Relaxed structures: V2Pd

The crystal structure of V2Pd was changed from P4/nmm to Fmmm or Fd-3m. The composition was held, and the atoms and the lattice relaxed within each structure's symmetry.

V2Pd (P4/nmm), relaxed in SCAN+rVV10 (VASP):
{"group": "P4/nmm", "origin": 2, "cell": {"a": 2.99, "c": 9.166}, "sites": [["Pd", "2c", 0.25, 0.25, 0.6041], ["V", "2c", 0.25, 0.25, 0.2421], ["V", "2c", 0.25, 0.25, 0.9231]]}

V2Pd (Fmmm), relaxed in SCAN+rVV10 (VASP):
{"group": "Fmmm", "cell": {"a": 3.281, "b": 4.083, "c": 12.123}, "sites": [["Pd", "4a", 0, 0, 0], ["V", "8i", 0, 0, 0.3303]]}

V2Pd (Fd-3m), relaxed in SCAN+rVV10 (VASP):
{"group": "Fd-3m", "origin": 2, "cell": {"a": 6.858}, "sites": [["Pd", "8b", 0.125, 0.125, 0.625], ["V", "16c", 0, 0, 0]]}
